Tetragonal PbCdSe2 from first principles

This crystal was modelled from PbCdTe2 (I4/mcm; itself made from InTe by substitution) by replacing Te by Se.

Method
We optimised the atoms and lattice with plane-wave r2SCAN in VASP, keeping the symmetry. We then ran GLLB-SC (GPAW) on the result. For comparison we relaxed it with PBE (VASP).

Computing times, on virtual CPUs of a shared server
Method | k-points | One run
r2SCAN (VASP) | 4×4×4 | not given
r2SCAN (GPAW) | 4×4×4 | 6.4 min on 6 CPUs
PBE (VASP) | 4×4×4 | not given
GLLB-SC (GPAW) | 4×4×4 | 37 s on 2 CPUs
One run is the wall time to compute the 8-atom cell from scratch, at fixed geometry with those k-points, plus any analysis of its bands, orbitals and charges, which differs between methods.

A machine-learned potential finds that this structure, once disturbed, distorts and gains at least 55 meV per atom. Spin-orbit coupling is left out of the properties listed below, though the crystal holds Pb.

Structure
The crystal is tetragonal (I4/mcm). Its primitive cell in POSCAR format:
PbCdSe2
1.0
-3.7856 3.7856 3.5481
3.7856 -3.7856 3.5481
3.7856 3.7856 -3.5481
Cd Se Pb
2 4 2
Direct
0.25 0.75 0.5
0.75 0.25 0.5
0.6902 0.1902 0.8804
0.1902 0.3098 0.5
0.8098 0.6902 0.5
0.3098 0.8098 0.1196
0.75 0.75 0
0.25 0.25 0

Properties
Property | r2SCAN | GLLB-SC | PBE
Band gap (eV) | 0.33 | 0.61 | 0.14
Formation energy (eV/atom) | −0.573 | n/a | −0.447
Volume per atom (Å³) | 25.42 | n/a | 25.93
Harmonic-mean electron mass (m_e) | 0.236 | 0.272 | n/a
Harmonic-mean hole mass (m_e) | 0.29 | 0.31 | n/a
Highest TO phonon at Γ (cm⁻¹) | n/a | n/a | 184

In r2SCAN the gap is direct; the valence edge is mainly Se p and Pb s; the conduction edge is mainly Pb p and Se p.

Stability
At 0 K, PBE finds it unstable, with imaginary vibration at the zone centre (down to 43i cm⁻¹).